Relaxed structures: InGa2As3

In InGa2As3, every As atom was replaced by P or Sb. Each began in the structure of InGa2As3, and the atoms and the lattice relaxed within its symmetry.

InGa2As3 (Pmm2), relaxed in r2SCAN:
{"group": "Pmm2", "cell": {"a": 4.105, "b": 12.344, "c": 5.818}, "sites": [["As", "1a", 0, 0, 0.2638], ["As", "1d", 0.5, 0.5, 0.7613], ["As", "2g", 0, 0.3435, 0.2627], ["As", "2h", 0.5, 0.1693, 0.7234], ["Ga", "1b", 0, 0.5, 0.004], ["Ga", "1c", 0.5, 0, 0.4973], ["Ga", "2h", 0.5, 0.34, 0.5017], ["In", "2g", 0, 0.1712, 0.9991]]}

InGa2As3 (Pmm2), relaxed in PBEsol:
{"group": "Pmm2", "cell": {"a": 4.097, "b": 12.334, "c": 5.804}, "sites": [["As", "1a", 0, 0, 0.2635], ["As", "1d", 0.5, 0.5, 0.761], ["As", "2g", 0, 0.3435, 0.2624], ["As", "2h", 0.5, 0.1693, 0.7234], ["Ga", "1b", 0, 0.5, 0.0034], ["Ga", "1c", 0.5, 0, 0.498], ["Ga", "2h", 0.5, 0.3401, 0.5016], ["In", "2g", 0, 0.1712, 0.9997]]}

InGa2P3 (Pmm2), relaxed in r2SCAN:
{"group": "Pmm2", "cell": {"a": 3.953, "b": 11.891, "c": 5.613}, "sites": [["Ga", "1b", 0, 0.5, 0.0039], ["Ga", "1c", 0.5, 0, 0.4973], ["Ga", "2h", 0.5, 0.3403, 0.5017], ["In", "2g", 0, 0.1714, 0.9993], ["P", "1a", 0, 0, 0.2649], ["P", "1d", 0.5, 0.5, 0.7616], ["P", "2g", 0, 0.3442, 0.2634], ["P", "2h", 0.5, 0.1694, 0.7218]]}

InGa2P3 (Pmm2), relaxed in PBEsol:
{"group": "Pmm2", "cell": {"a": 3.942, "b": 11.855, "c": 5.59}, "sites": [["Ga", "1b", 0, 0.5, 0.0033], ["Ga", "1c", 0.5, 0, 0.4976], ["Ga", "2h", 0.5, 0.3403, 0.5015], ["In", "2g", 0, 0.1714, 0.9995], ["P", "1a", 0, 0, 0.2648], ["P", "1d", 0.5, 0.5, 0.7614], ["P", "2g", 0, 0.3442, 0.2633], ["P", "2h", 0.5, 0.1695, 0.7221]]}

InGa2Sb3 (Pmm2), relaxed in PBEsol:
{"group": "Pmm2", "cell": {"a": 4.416, "b": 13.289, "c": 6.24}, "sites": [["Ga", "1b", 0, 0.5, 0.0025], ["Ga", "1c", 0.5, 0, 0.4983], ["Ga", "2h", 0.5, 0.3395, 0.5015], ["In", "2g", 0, 0.1709, 0.9999], ["Sb", "1a", 0, 0, 0.2615], ["Sb", "1d", 0.5, 0.5, 0.76], ["Sb", "2g", 0, 0.3425, 0.2608], ["Sb", "2h", 0.5, 0.1691, 0.7266]]}

InGa2P3 (Pmm2), held on the lattice of InGa2As3, relaxed in r2SCAN:
{"group": "Pmm2", "cell": {"a": 4.105, "b": 12.344, "c": 5.818}, "sites": [["Ga", "1b", 0, 0.5, 0.0066], ["Ga", "1c", 0.5, 0, 0.4965], ["Ga", "2h", 0.5, 0.3399, 0.5019], ["In", "2g", 0, 0.171, 0.998], ["P", "1a", 0, 0, 0.264], ["P", "1d", 0.5, 0.5, 0.761], ["P", "2g", 0, 0.3435, 0.2623], ["P", "2h", 0.5, 0.1692, 0.7238]]}

InGa2P3 (Pmm2), held on the lattice of InGa2As3, relaxed in PBEsol:
{"group": "Pmm2", "cell": {"a": 4.097, "b": 12.334, "c": 5.804}, "sites": [["Ga", "1b", 0, 0.5, 0.006], ["Ga", "1c", 0.5, 0, 0.4968], ["Ga", "2h", 0.5, 0.3398, 0.5018], ["In", "2g", 0, 0.171, 0.9983], ["P", "1a", 0, 0, 0.2638], ["P", "1d", 0.5, 0.5, 0.7607], ["P", "2g", 0, 0.3433, 0.262], ["P", "2h", 0.5, 0.1692, 0.7242]]}
